Relaxed structures: W2IrRh

In W2IrRh, every Rh atom was replaced by Ru or Pt. Each began in the structure of W2IrRh, and the atoms and the lattice relaxed within its symmetry.

W2IrRh (Cmmm), relaxed in PBEsol (VASP):
{"group": "Cmmm", "cell": {"a": 5.476, "b": 7.781, "c": 2.744}, "sites": [["Ir", "2d", 0, 0, 0.5], ["Rh", "2c", 0, 0.5, 0.5], ["W", "4e", 0.25, 0.25, 0]]}

W2IrRh (Cmmm), relaxed in LDA (ABINIT):
{"group": "Cmmm", "cell": {"a": 5.437, "b": 7.728, "c": 2.725}, "sites": [["Ir", "2d", 0, 0, 0.5], ["Rh", "2c", 0, 0.5, 0.5], ["W", "4e", 0.25, 0.25, 0]]}

W2IrRh (Cmmm), relaxed in OFR2 (VASP):
{"group": "Cmmm", "cell": {"a": 5.481, "b": 7.792, "c": 2.746}, "sites": [["Ir", "2d", 0, 0, 0.5], ["Rh", "2c", 0, 0.5, 0.5], ["W", "4e", 0.25, 0.25, 0]]}

W2IrRh (Cmmm), relaxed in BLYP (SIESTA):
{"group": "Cmmm", "cell": {"a": 5.608, "b": 7.966, "c": 2.807}, "sites": [["Ir", "2d", 0, 0, 0.5], ["Rh", "2c", 0, 0.5, 0.5], ["W", "4e", 0.25, 0.25, 0]]}

W2IrRu (Cmmm), relaxed in PBEsol (VASP):
{"group": "Cmmm", "cell": {"a": 5.516, "b": 7.712, "c": 2.757}, "sites": [["Ir", "2d", 0, 0, 0.5], ["Ru", "2c", 0, 0.5, 0.5], ["W", "4e", 0.25, 0.25, 0]]}

W2IrRu (Cmmm), relaxed in OFR2 (VASP):
{"group": "Cmmm", "cell": {"a": 5.524, "b": 7.715, "c": 2.76}, "sites": [["Ir", "2d", 0, 0, 0.5], ["Ru", "2c", 0, 0.5, 0.5], ["W", "4e", 0.25, 0.25, 0]]}

W2IrRu (Cmmm), relaxed in BLYP (SIESTA):
{"group": "Cmmm", "cell": {"a": 5.653, "b": 7.868, "c": 2.823}, "sites": [["Ir", "2d", 0, 0, 0.5], ["Ru", "2c", 0, 0.5, 0.5], ["W", "4e", 0.25, 0.25, 0]]}

W2IrPt (Cmmm), relaxed in PBEsol (VASP):
{"group": "Cmmm", "cell": {"a": 5.454, "b": 8.015, "c": 2.727}, "sites": [["Ir", "2d", 0, 0, 0.5], ["Pt", "2c", 0, 0.5, 0.5], ["W", "4e", 0.25, 0.25, 0]]}

W2IrPt (Cmmm), relaxed in LDA (ABINIT):
{"group": "Cmmm", "cell": {"a": 5.416, "b": 7.961, "c": 2.708}, "sites": [["Ir", "2d", 0, 0, 0.5], ["Pt", "2c", 0, 0.5, 0.5], ["W", "4e", 0.25, 0.25, 0]]}

W2IrPt (Cmmm), relaxed in OFR2 (VASP):
{"group": "Cmmm", "cell": {"a": 5.457, "b": 8.032, "c": 2.729}, "sites": [["Ir", "2d", 0, 0, 0.5], ["Pt", "2c", 0, 0.5, 0.5], ["W", "4e", 0.25, 0.25, 0]]}

W2IrPt (Cmmm), relaxed in BLYP (SIESTA):
{"group": "Cmmm", "cell": {"a": 5.582, "b": 8.198, "c": 2.795}, "sites": [["Ir", "2d", 0, 0, 0.5], ["Pt", "2c", 0, 0.5, 0.5], ["W", "4e", 0.25, 0.25, 0]]}
